Relaxed structures: Zn2Sn2BiAsSb2

A uniaxial stress strained Zn2Sn2BiAsSb2 along [001]. Positive strain is tensile. Indices refer to the conventional cell of the ordered crystal (P1). The atoms and the rest of the lattice relaxed, so that the only stress is the imposed one.

Zn2Sn2BiAsSb2 (P1), -2.4% uniaxial strain along [001], relaxed in PBEsol (VASP):
8
Lattice="-2.449 -4.4178 -3.6187 -2.5031 4.4386 -3.6429 7.449 -0.0019 0.0413" pbc="T T T"
Bi -1.435 -1.292 -4.787
As 2.382 1.226 -4.632
Zn 1.249 3.258 -3.871
Sn 1.203 -0.973 -3.717
Sn 4.863 1.134 -3.718
Zn 4.931 -3.385 -3.421
Sb 1.257 -0.957 -0.896
Sb 4.977 1.055 -0.877

Zn2Sn2BiAsSb2 (P1), -1.2% uniaxial strain along [001], relaxed in PBEsol (VASP):
8
Lattice="-2.468 -4.3971 -3.6033 -2.5223 4.4172 -3.6266 7.5411 -0.0017 0.0188" pbc="T T T"
Bi -1.423 -1.283 -4.765
As 2.429 1.22 -4.632
Zn 1.27 3.238 -3.863
Sn 1.233 -0.97 -3.71
Sn 4.923 1.132 -3.729
Zn 4.994 -3.368 -3.441
Sb 1.283 -0.95 -0.888
Sb 5.041 1.045 -0.889

Zn2Sn2BiAsSb2 (P1), +1.2% uniaxial strain along [001], relaxed in PBEsol (VASP):
8
Lattice="-2.5097 -4.3589 -3.5719 -2.5641 4.3794 -3.5962 7.7243 -0.0008 -0.0206" pbc="T T T"
Bi -1.407 -1.273 -4.722
As 2.517 1.215 -4.624
Zn 1.31 3.214 -3.853
Sn 1.284 -0.96 -3.696
Sn 5.044 1.124 -3.75
Zn 5.116 -3.341 -3.466
Sb 1.331 -0.943 -0.873
Sb 5.171 1.034 -0.909

Zn2Sn2BiAsSb2 (P1), +2.4% uniaxial strain along [001], relaxed in PBEsol (VASP):
8
Lattice="-2.531 -4.341 -3.556 -2.5861 4.3624 -3.5813 7.8159 -0.0009 -0.0394" pbc="T T T"
Bi -1.402 -1.267 -4.7
As 2.56 1.212 -4.619
Sn 5.104 1.121 -3.76
Zn 1.331 3.203 -3.847
Sn 1.308 -0.956 -3.69
Zn 5.176 -3.33 -3.477
Sb 1.355 -0.938 -0.865
Sb 5.235 1.029 -0.918

Zn2Sn2BiAsSb2 (P1), +2.4% uniaxial strain along [001], other dimensions held, relaxed in PBEsol (VASP):
8
Lattice="-2.5484 -4.3776 -3.5878 -2.6039 4.3977 -3.6114 7.8159 -0.0011 -0.0012" pbc="T T T"
Bi -1.423 -1.271 -4.728
As 2.538 1.217 -4.631
Zn 1.311 3.225 -3.857
Sn 5.086 1.131 -3.751
Sn 1.292 -0.966 -3.702
Zn 5.162 -3.357 -3.471
Sb 1.348 -0.949 -0.868
Sb 5.228 1.037 -0.899
